Crystal record: Ag3Fe3CrO8 (C2/m)

The starting structure is that of Li3Fe3NiO8 (R-3m), with Ni replaced by Cr, and Li replaced by Ag.

VASP relaxed the atoms and the lattice in PBE+U, with PBE PAW potentials (O, Cr_pv, Fe_pv, Ag), a 520 eV cutoff, Gaussian smearing of 0.05 eV, U = 3.7 eV on Cr d, U = 5.3 eV on Fe d and 5×5×5 k-points along the computed cell's own vectors. r2SCAN was run once at that geometry, with no U, from the same starting spins. Its potential for Cr has the 3p shell in the core. The spins are collinear and spin–orbit coupling is left out, so no moment has an orbital part. An atom's moment is the part within a sphere round it, so the atoms' moments needn't add up to the cell's. In a test, such moments on V to Ni lay typically 0.2 to 0.4 μB from measured ordered moments. In a test, a search of spin orders like the one below ended with antiparallel spins for three in four known antiferromagnets, and with parallel ones for seven in eight ferromagnets.

Computing times, on virtual CPUs of a shared Intel Xeon server
Method | k-points | Work | Runs | Total CPU time
PBE+U (VASP) | 5×5×5 | 1 cell of 15 atoms, relaxed | 22 | 8.9 h
r2SCAN (VASP) | 5×5×5 | 1 cell of 15 atoms, fixed geometry | 1 | 71 min
A total includes any relaxation, mostly from another method's geometry, and further runs for band edges, spin states, other properties or references, whose cells and meshes can differ.

A machine-learned potential finds that the relaxed structure, once disturbed, distorts and gains about 79 meV per atom or more. In a metal, r2SCAN tends to overstate moments. The PBE+U formation energy is against the pure elements, each relaxed by the same method but with no U on Cr or Fe. It includes the fitted corrections of Wang et al. (2021) that the Materials Project uses: −0.687 eV for each O, −1.999 eV for each Cr and −2.256 eV for each Fe. In a test on known compounds, such values lay typically 0.05 eV per atom from measured enthalpies, and over 0.18 in one case of ten. It doesn't show whether the crystal is stable against other compounds.

The crystal is monoclinic, C2/m (No. 12), with a = 10.597 Å, b = 6.072 Å, c = 7.211 Å, β = 120.3°. These and the sites are of the conventional cell, and the computed one has 15 atoms.

Element | Site | Position | Spin moment in PBE+U (μB) | Spin moment in r2SCAN (μB)
O | 4i | 0.3951, 0, 0.1690 | 0.06 | 0.09
O | 4i | 0.1164, 0, 0.8495 | 0.14 | 0.17
O | 8j | 0.1393, 0.2513, 0.1671 | 0.00 | 0.02
Cr | 2a | 0, 0, 0 | −2.91 | −2.78
Fe | 2b | 0, 1/2, 0 | −4.24 | −3.98
Fe | 4e | 1/4, 1/4, 0 | 4.21 | 3.96
Ag | 2d | 0, 1/2, 1/2 | 0.01 | 0.03
Ag | 4f | 1/4, 1/4, 1/2 | 0.00 | 0.01

Property | Method and value
Net spin moment of the 15-atom cell | PBE+U gives 1.72 μB, r2SCAN gives 1.84 μB
Formation energy | PBE+U gives −1.354 eV/atom
Volume | PBE+U gives 13.36 Å³ per atom

In PBE+U the state given has antiparallel spins that don't cancel, and no gap or one of under 0.1 eV. Its spins started with sizes of 4 μB on Cr and 5 μB on Fe. The crystal was first relaxed from a start with parallel spins, and two other patterns of signs were then tried at that geometry. The lower lay 10 meV per atom of Cr or Fe below the first state, so it was relaxed in its turn and is the one given. The first had parallel spins, with a net moment of 17.00 μB for this cell. An order that wasn't tried may lie lower. The relaxation kept the symmetry of the atoms and their starting spins. Any distortions of under 0.02 Å were then averaged out. The crystal started in the space group R-3m and ended in C2/m. That change may belong to this one state at 0 K, and need not be seen in a sample.